Relaxed structures: ZnSe

A uniaxial stress strained ZnSe along [110]. Positive strain is tensile. The atoms and the rest of the lattice relaxed, so that the only stress is the imposed one.

ZnSe (F-43m), relaxed in LDA+U (VASP):
{"group": "F-43m", "cell": {"a": 5.537}, "sites": [["Se", "4d", 0.25, 0.25, 0.75], ["Zn", "4a", 0, 0, 0]]}

ZnSe (F-43m), +0.75% uniaxial strain along [110], relaxed in r2SCAN (our DFT code):
{"group": "Imm2", "cell": {"a": 4.006, "b": 4.036, "c": 5.64}, "sites": [["Se", "2b", 0, 0.5, 0.7506], ["Zn", "2a", 0, 0, 0.9994]]}

ZnSe (F-43m), +0.75% uniaxial strain along [110], relaxed in PBEsol (our DFT code):
{"group": "Imm2", "cell": {"a": 3.984, "b": 4.013, "c": 5.608}, "sites": [["Se", "2b", 0, 0.5, 0.2493], ["Zn", "2a", 0, 0, 0.0007]]}

ZnSe (F-43m), +0.75% uniaxial strain along [110], relaxed in LDA+U (VASP):
{"group": "Imm2", "cell": {"a": 3.915, "b": 3.945, "c": 5.511}, "sites": [["Se", "2b", 0, 0.5, 0.7507], ["Zn", "2a", 0, 0, 0.9993]]}

ZnSe (F-43m), +0.75% uniaxial strain along [110], relaxed in mBEEF (VASP):
{"group": "Imm2", "cell": {"a": 4.013, "b": 4.081, "c": 5.659}, "sites": [["Se", "2b", 0, 0.5, 0.7532], ["Zn", "2a", 0, 0, 0.9968]]}

ZnSe (F-43m), +1.5% uniaxial strain along [110], relaxed in PBEsol (our DFT code):
{"group": "Imm2", "cell": {"a": 3.984, "b": 4.043, "c": 5.582}, "sites": [["Se", "2b", 0, 0.5, 0.7513], ["Zn", "2a", 0, 0, 0.9987]]}

ZnSe (F-43m), +1.5% uniaxial strain along [110], relaxed in LDA+U (VASP):
{"group": "Imm2", "cell": {"a": 3.915, "b": 3.974, "c": 5.485}, "sites": [["Se", "2b", 0, 0.5, 0.7514], ["Zn", "2a", 0, 0, 0.9986]]}

ZnSe (F-43m), +1.5% uniaxial strain along [110], relaxed in mBEEF (VASP):
{"group": "Imm2", "cell": {"a": 4.011, "b": 4.111, "c": 5.633}, "sites": [["Se", "2b", 0, 0.5, 0.7533], ["Zn", "2a", 0, 0, 0.9967]]}

ZnSe (F-43m), +2.25% uniaxial strain along [110], relaxed in r2SCAN (our DFT code):
{"group": "Imm2", "cell": {"a": 4.008, "b": 4.096, "c": 5.588}, "sites": [["Se", "2b", 0, 0.5, 0.7518], ["Zn", "2a", 0, 0, 0.9982]]}

ZnSe (F-43m), +2.25% uniaxial strain along [110], relaxed in PBEsol (our DFT code):
{"group": "Imm2", "cell": {"a": 3.984, "b": 4.073, "c": 5.556}, "sites": [["Se", "2b", 0, 0.5, 0.2481], ["Zn", "2a", 0, 0, 0.0019]]}

ZnSe (F-43m), +2.25% uniaxial strain along [110], relaxed in LDA+U (VASP):
{"group": "Imm2", "cell": {"a": 3.916, "b": 4.003, "c": 5.459}, "sites": [["Se", "2b", 0, 0.5, 0.752], ["Zn", "2a", 0, 0, 0.998]]}

ZnSe (F-43m), +2.25% uniaxial strain along [110], relaxed in mBEEF (VASP):
{"group": "Imm2", "cell": {"a": 4.009, "b": 4.141, "c": 5.606}, "sites": [["Se", "2b", 0, 0.5, 0.754], ["Zn", "2a", 0, 0, 0.996]]}

ZnSe (F-43m), +2.25% uniaxial strain along [110], other dimensions held, relaxed in r2SCAN (our DFT code):
{"group": "Imm2", "cell": {"a": 4.006, "b": 4.096, "c": 5.666}, "sites": [["Se", "2b", 0, 0.5, 0.7518], ["Zn", "2a", 0, 0, 0.9982]]}

ZnSe (F-43m), +2.25% uniaxial strain along [110], other dimensions held, relaxed in LDA+U (VASP):
{"group": "Imm2", "cell": {"a": 3.915, "b": 4.003, "c": 5.537}, "sites": [["Se", "2b", 0, 0.5, 0.7519], ["Zn", "2a", 0, 0, 0.9981]]}
